Relaxed structures: AgBiPCl

In AgBiPCl, every Ag atom was replaced by Li or Cu. Each began in the structure of AgBiPCl, and the atoms and the lattice relaxed within its symmetry.

AgBiPCl (Pmn21), relaxed in PBEsol:
{"group": "Pmn2_1", "cell": {"a": 4.073, "b": 10.506, "c": 4.338}, "sites": [["Ag", "2a", 0, 0.6456, 0.1574], ["Bi", "2a", 0, 0.1229, 0.2375], ["Cl", "2a", 0, 0.4053, 0.2777], ["P", "2a", 0, 0.8634, 0.3273]]}
